Relaxed structures: LiTi3S6

In LiTi3S6, one Ti atom in 9 (site 2 of 2) was replaced by Zr or Sn. All runs used one cell of 30 atoms, in which the atoms and the lattice relaxed.

Zr substituting for Ti (site 2 of 2) in LiTi3S6 (P-3m1), 1 in 9, relaxed in PBE+D3(BJ) (VASP):
{"group": "P31m", "cell": {"a": 5.874, "c": 17.195}, "sites": [["Li", "1a", 0, 0, 0.5017], ["Li", "2b", "1/3", "2/3", 0.5022], ["S", "3c", 0, 0.3336, 0.081], ["S", "3c", 0, 0.3336, 0.7606], ["S", "3c", 0, 0.3414, 0.4113], ["S", "3c", 0, 0.6497, 0.237], ["S", "3c", 0, 0.6669, 0.9164], ["S", "3c", 0, 0.6671, 0.5924], ["Ti", "1a", 0, 0, 0.6801], ["Ti", "1a", 0, 0, 0.9989], ["Ti", "2b", "1/3", "2/3", 0.3213], ["Ti", "2b", "1/3", "2/3", 0.6799], ["Ti", "2b", "1/3", "2/3", 0.9986], ["Zr", "1a", 0, 0, 0.3189]]}

Sn substituting for Ti (site 2 of 2) in LiTi3S6 (P-3m1), 1 in 9, relaxed in PBE+D3(BJ) (VASP):
{"group": "P31m", "cell": {"a": 5.943, "c": 17.082}, "sites": [["Li", "1a", 0, 0, 0.4998], ["Li", "2b", "1/3", "2/3", 0.5025], ["S", "3c", 0, 0.333, 0.0815], ["S", "3c", 0, 0.3332, 0.76], ["S", "3c", 0, 0.3412, 0.4108], ["S", "3c", 0, 0.6346, 0.2383], ["S", "3c", 0, 0.6664, 0.9174], ["S", "3c", 0, 0.6667, 0.5922], ["Sn", "1a", 0, 0, 0.3113], ["Ti", "1a", 0, 0, 0.6796], ["Ti", "1a", 0, 0, 0.9986], ["Ti", "2b", "1/3", "2/3", 0.3231], ["Ti", "2b", "1/3", "2/3", 0.68], ["Ti", "2b", "1/3", "2/3", 0.9994]]}
